Relaxed structures: Pt3Ag

In Pt3Ag, one Pt atom in 24 was replaced by Pd, Ir or Au. All runs used one cell of 32 atoms, in which the atoms and the lattice relaxed.

Pd substituting for Pt in Pt3Ag (Pm-3m), 1 in 24, relaxed in r2SCAN:
{"group": "P4/mmm", "cell": {"a": 7.925, "c": 7.95}, "sites": [["Ag", "4j", 0.2481, 0.2481, 0], ["Ag", "4k", 0.2508, 0.2508, 0.5], ["Pd", "1a", 0, 0, 0], ["Pt", "1b", 0, 0, 0.5], ["Pt", "1c", 0.5, 0.5, 0], ["Pt", "1d", 0.5, 0.5, 0.5], ["Pt", "2e", 0, 0.5, 0.5], ["Pt", "2f", 0, 0.5, 0], ["Pt", "8s", 0, 0.2502, 0.2517], ["Pt", "8t", 0.2502, 0.5, 0.249]]}

Pd substituting for Pt in Pt3Ag (Pm-3m), 1 in 24, relaxed in PBEsol:
{"group": "P4/mmm", "cell": {"a": 7.869, "c": 7.889}, "sites": [["Ag", "4j", 0.2484, 0.2484, 0], ["Ag", "4k", 0.2506, 0.2506, 0.5], ["Pd", "1a", 0, 0, 0], ["Pt", "1b", 0, 0, 0.5], ["Pt", "1c", 0.5, 0.5, 0], ["Pt", "1d", 0.5, 0.5, 0.5], ["Pt", "2e", 0, 0.5, 0.5], ["Pt", "2f", 0, 0.5, 0], ["Pt", "8s", 0, 0.2501, 0.2513], ["Pt", "8t", 0.2501, 0.5, 0.2492]]}

Pd substituting for Pt in Pt3Ag (Pm-3m), 1 in 24, relaxed in HSE06:
{"group": "P4/mmm", "cell": {"a": 7.909, "c": 7.941}, "sites": [["Ag", "4j", 0.2479, 0.2479, 0], ["Ag", "4k", 0.251, 0.251, 0.5], ["Pd", "1a", 0, 0, 0], ["Pt", "1b", 0, 0, 0.5], ["Pt", "1c", 0.5, 0.5, 0], ["Pt", "1d", 0.5, 0.5, 0.5], ["Pt", "2e", 0, 0.5, 0.5], ["Pt", "2f", 0, 0.5, 0], ["Pt", "8s", 0, 0.2504, 0.2523], ["Pt", "8t", 0.2502, 0.5, 0.2488]]}

Ir substituting for Pt in Pt3Ag (Pm-3m), 1 in 24, relaxed in r2SCAN:
{"group": "P4/mmm", "cell": {"a": 7.934, "c": 7.922}, "sites": [["Ag", "4j", 0.2519, 0.2519, 0], ["Ag", "4k", 0.2485, 0.2485, 0.5], ["Ir", "1a", 0, 0, 0], ["Pt", "1b", 0, 0, 0.5], ["Pt", "1c", 0.5, 0.5, 0], ["Pt", "1d", 0.5, 0.5, 0.5], ["Pt", "2e", 0, 0.5, 0.5], ["Pt", "2f", 0, 0.5, 0], ["Pt", "8s", 0, 0.2474, 0.2456], ["Pt", "8t", 0.2489, 0.5, 0.2512]]}

Ir substituting for Pt in Pt3Ag (Pm-3m), 1 in 24, relaxed in PBEsol:
{"group": "P4/mmm", "cell": {"a": 7.876, "c": 7.87}, "sites": [["Ag", "4j", 0.2513, 0.2513, 0], ["Ag", "4k", 0.2488, 0.2488, 0.5], ["Ir", "1a", 0, 0, 0], ["Pt", "1b", 0, 0, 0.5], ["Pt", "1c", 0.5, 0.5, 0], ["Pt", "1d", 0.5, 0.5, 0.5], ["Pt", "2e", 0, 0.5, 0.5], ["Pt", "2f", 0, 0.5, 0], ["Pt", "8s", 0, 0.2478, 0.2463], ["Pt", "8t", 0.2491, 0.5, 0.251]]}

Ir substituting for Pt in Pt3Ag (Pm-3m), 1 in 24, relaxed in HSE06:
{"group": "P4/mmm", "cell": {"a": 7.919, "c": 7.907}, "sites": [["Ag", "4j", 0.2524, 0.2524, 0], ["Ag", "4k", 0.2483, 0.2483, 0.5], ["Ir", "1a", 0, 0, 0], ["Pt", "1b", 0, 0, 0.5], ["Pt", "1c", 0.5, 0.5, 0], ["Pt", "1d", 0.5, 0.5, 0.5], ["Pt", "2e", 0, 0.5, 0.5], ["Pt", "2f", 0, 0.5, 0], ["Pt", "8s", 0, 0.2465, 0.2446], ["Pt", "8t", 0.2482, 0.5, 0.2512]]}

Au substituting for Pt in Pt3Ag (Pm-3m), 1 in 24, relaxed in r2SCAN:
{"group": "P4/mmm", "cell": {"a": 7.943, "c": 7.957}, "sites": [["Ag", "4j", 0.249, 0.249, 0], ["Ag", "4k", 0.2515, 0.2515, 0.5], ["Au", "1a", 0, 0, 0], ["Pt", "1b", 0, 0, 0.5], ["Pt", "1c", 0.5, 0.5, 0], ["Pt", "1d", 0.5, 0.5, 0.5], ["Pt", "2e", 0, 0.5, 0.5], ["Pt", "2f", 0, 0.5, 0], ["Pt", "8s", 0, 0.252, 0.254], ["Pt", "8t", 0.2507, 0.5, 0.2489]]}

Au substituting for Pt in Pt3Ag (Pm-3m), 1 in 24, relaxed in PBEsol:
{"group": "P4/mmm", "cell": {"a": 7.885, "c": 7.896}, "sites": [["Ag", "4j", 0.2493, 0.2493, 0], ["Ag", "4k", 0.2512, 0.2512, 0.5], ["Au", "1a", 0, 0, 0], ["Pt", "1b", 0, 0, 0.5], ["Pt", "1c", 0.5, 0.5, 0], ["Pt", "1d", 0.5, 0.5, 0.5], ["Pt", "2e", 0, 0.5, 0.5], ["Pt", "2f", 0, 0.5, 0], ["Pt", "8s", 0, 0.2518, 0.2535], ["Pt", "8t", 0.2506, 0.5, 0.2492]]}

Au substituting for Pt in Pt3Ag (Pm-3m), 1 in 24, relaxed in HSE06:
{"group": "P4/mmm", "cell": {"a": 7.934, "c": 7.935}, "sites": [["Ag", "4j", 0.2488, 0.2488, 0], ["Ag", "4k", 0.2517, 0.2517, 0.5], ["Au", "1a", 0, 0, 0], ["Pt", "1b", 0, 0, 0.5], ["Pt", "1c", 0.5, 0.5, 0], ["Pt", "1d", 0.5, 0.5, 0.5], ["Pt", "2e", 0, 0.5, 0.5], ["Pt", "2f", 0, 0.5, 0], ["Pt", "8s", 0, 0.2521, 0.2547], ["Pt", "8t", 0.2508, 0.5, 0.2488]]}
